Relaxed structures: NaKCl2

In NaKCl2, one Cl atom in 16 (next to 2 K and 4 Na) was replaced by Se or Te. All runs used one cell of 32 atoms, in which the atoms and the lattice relaxed.

Se substituting for Cl (next to 2 K and 4 Na) in NaKCl2 (P4/mmm), 1 in 16, spin-polarized, relaxed in r2SCAN (VASP):
{"group": "I4/mmm", "cell": {"a": 12.051, "c": 12.087}, "sites": [["Cl", "2b", 0, 0, 0.5], ["Cl", "4c", 0, 0.5, 0], ["Cl", "8h", 0.2411, 0.2411, 0.5], ["Cl", "16n", 0, 0.2499, 0.2466], ["K", "4d", 0, 0.5, 0.25], ["K", "4e", 0, 0, 0.257], ["K", "8f", 0.25, 0.25, 0.25], ["Na", "8i", 0, 0.2572, 0], ["Na", "8j", 0, 0.2478, 0.5], ["Se", "2a", 0, 0, 0]]}

Se substituting for Cl (next to 2 K and 4 Na) in NaKCl2 (P4/mmm), 1 in 16, spin-polarized, relaxed in PBE (VASP):
{"group": "I4/mmm", "cell": {"a": 12.222, "c": 12.295}, "sites": [["Cl", "2b", 0, 0, 0.5], ["Cl", "4c", 0, 0.5, 0], ["Cl", "8h", 0.2373, 0.2373, 0.5], ["Cl", "16n", 0, 0.2497, 0.2419], ["K", "4d", 0, 0.5, 0.25], ["K", "4e", 0, 0, 0.2583], ["K", "8f", 0.25, 0.25, 0.25], ["Na", "8i", 0, 0.2551, 0], ["Na", "8j", 0, 0.2479, 0.5], ["Se", "2a", 0, 0, 0]]}

Te substituting for Cl (next to 2 K and 4 Na) in NaKCl2 (P4/mmm), 1 in 16, spin-polarized, relaxed in r2SCAN (VASP):
{"group": "I4/mmm", "cell": {"a": 12.097, "c": 12.204}, "sites": [["Cl", "2b", 0, 0, 0.5], ["Cl", "4c", 0, 0.5, 0], ["Cl", "8h", 0.2383, 0.2383, 0.5], ["Cl", "16n", 0, 0.2505, 0.2485], ["K", "4d", 0, 0.5, 0.25], ["K", "4e", 0, 0, 0.2639], ["K", "8f", 0.25, 0.25, 0.25], ["Na", "8i", 0, 0.265, 0], ["Na", "8j", 0, 0.2468, 0.5], ["Te", "2a", 0, 0, 0]]}

Te substituting for Cl (next to 2 K and 4 Na) in NaKCl2 (P4/mmm), 1 in 16, spin-polarized, relaxed in PBE (VASP):
{"group": "I4/mmm", "cell": {"a": 12.265, "c": 12.409}, "sites": [["Cl", "2b", 0, 0, 0.5], ["Cl", "4c", 0, 0.5, 0], ["Cl", "8h", 0.2346, 0.2346, 0.5], ["Cl", "16n", 0, 0.2502, 0.2436], ["K", "4d", 0, 0.5, 0.25], ["K", "4e", 0, 0, 0.2646], ["K", "8f", 0.25, 0.25, 0.25], ["Na", "8i", 0, 0.2632, 0], ["Na", "8j", 0, 0.2463, 0.5], ["Te", "2a", 0, 0, 0]]}
